Relaxed structures: Pt7Cu

A uniaxial stress strained Pt7Cu along [111]. Positive strain is tensile. The atoms and the rest of the lattice relaxed, so that the only stress is the imposed one.

Pt7Cu (Fm-3m), -2% uniaxial strain along [111], relaxed in r2SCAN (VASP):
{"group": "R-3m", "cell": {"a": 5.565, "c": 13.261}, "sites": [["Cu", "3b", 0, 0, 0.5], ["Pt", "3a", 0, 0, 0], ["Pt", "9d", 0, 0.5, 0.5], ["Pt", "9e", 0, 0.5, 0]]}

Pt7Cu (Fm-3m), -2% uniaxial strain along [111], relaxed in PBEsol (GPAW):
{"group": "R-3m", "cell": {"a": 5.531, "c": 13.185}, "sites": [["Cu", "3b", 0, 0, 0.5], ["Pt", "3a", 0, 0, 0], ["Pt", "9d", 0, 0.5, 0.5], ["Pt", "9e", 0, 0.5, 0]]}

Pt7Cu (Fm-3m), -1% uniaxial strain along [111], relaxed in r2SCAN (VASP):
{"group": "R-3m", "cell": {"a": 5.544, "c": 13.396}, "sites": [["Cu", "3b", 0, 0, 0.5], ["Pt", "3a", 0, 0, 0], ["Pt", "9d", 0, 0.5, 0.5], ["Pt", "9e", 0, 0.5, 0]]}

Pt7Cu (Fm-3m), -1% uniaxial strain along [111], relaxed in PBEsol (GPAW):
{"group": "R-3m", "cell": {"a": 5.511, "c": 13.319}, "sites": [["Cu", "3b", 0, 0, 0.5], ["Pt", "3a", 0, 0, 0], ["Pt", "9d", 0, 0.5, 0.5], ["Pt", "9e", 0, 0.5, 0]]}

Pt7Cu (Fm-3m), +1% uniaxial strain along [111], relaxed in r2SCAN (VASP):
{"group": "R-3m", "cell": {"a": 5.506, "c": 13.667}, "sites": [["Cu", "3b", 0, 0, 0.5], ["Pt", "3a", 0, 0, 0], ["Pt", "9d", 0, 0.5, 0.5], ["Pt", "9e", 0, 0.5, 0]]}

Pt7Cu (Fm-3m), +1% uniaxial strain along [111], relaxed in PBEsol (GPAW):
{"group": "R-3m", "cell": {"a": 5.475, "c": 13.588}, "sites": [["Cu", "3b", 0, 0, 0.5], ["Pt", "3a", 0, 0, 0], ["Pt", "9d", 0, 0.5, 0.5], ["Pt", "9e", 0, 0.5, 0]]}

Pt7Cu (Fm-3m), +2% uniaxial strain along [111], relaxed in r2SCAN (VASP):
{"group": "R-3m", "cell": {"a": 5.49, "c": 13.802}, "sites": [["Cu", "3b", 0, 0, 0.5], ["Pt", "3a", 0, 0, 0], ["Pt", "9d", 0, 0.5, 0.5], ["Pt", "9e", 0, 0.5, 0]]}

Pt7Cu (Fm-3m), +2% uniaxial strain along [111], relaxed in PBEsol (GPAW):
{"group": "R-3m", "cell": {"a": 5.459, "c": 13.723}, "sites": [["Cu", "3b", 0, 0, 0.5], ["Pt", "3a", 0, 0, 0], ["Pt", "9d", 0, 0.5, 0.5], ["Pt", "9e", 0, 0.5, 0]]}

Pt7Cu (Fm-3m), +2% uniaxial strain along [111], other dimensions held, relaxed in r2SCAN (VASP):
{"group": "R-3m", "cell": {"a": 5.524, "c": 13.802}, "sites": [["Cu", "3b", 0, 0, 0.5], ["Pt", "3a", 0, 0, 0], ["Pt", "9d", 0, 0.5, 0.5], ["Pt", "9e", 0, 0.5, 0]]}

Pt7Cu (Fm-3m), +2% uniaxial strain along [111], other dimensions held, relaxed in PBEsol (GPAW):
{"group": "R-3m", "cell": {"a": 5.492, "c": 13.723}, "sites": [["Cu", "3b", 0, 0, 0.5], ["Pt", "3a", 0, 0, 0], ["Pt", "9d", 0, 0.5, 0.5], ["Pt", "9e", 0, 0.5, 0]]}
